Relaxed structures: ZnCo3C

In ZnCo3C, the spins of the Co atoms were started parallel, alternating in sign from one plane of Co to the next, or absent. Indices refer to the conventional cell of the ordered crystal (Pm-3m). The atoms, the lattice and the sizes of the moments relaxed in each state.

ZnCo3C (Pm-3m), spins ferromagnetic, relaxed in PBEsol (GPAW):
{"group": "Pm-3m", "cell": {"a": 3.696}, "sites": [["C", "1b", 0.5, 0.5, 0.5], ["Co", "3c", 0, 0.5, 0.5], ["Zn", "1a", 0, 0, 0]]}

ZnCo3C (Pm-3m), spins alternating (111) planes, relaxed in PBEsol (GPAW):
{"group": "Pm-3m", "cell": {"a": 3.693}, "sites": [["C", "1b", 0.5, 0.5, 0.5], ["Co", "3c", 0, 0.5, 0.5], ["Zn", "1a", 0, 0, 0]]}

ZnCo3C (Pm-3m), no spin, relaxed in PBEsol (GPAW):
{"group": "Pm-3m", "cell": {"a": 3.693}, "sites": [["C", "1b", 0.5, 0.5, 0.5], ["Co", "3c", 0, 0.5, 0.5], ["Zn", "1a", 0, 0, 0]]}
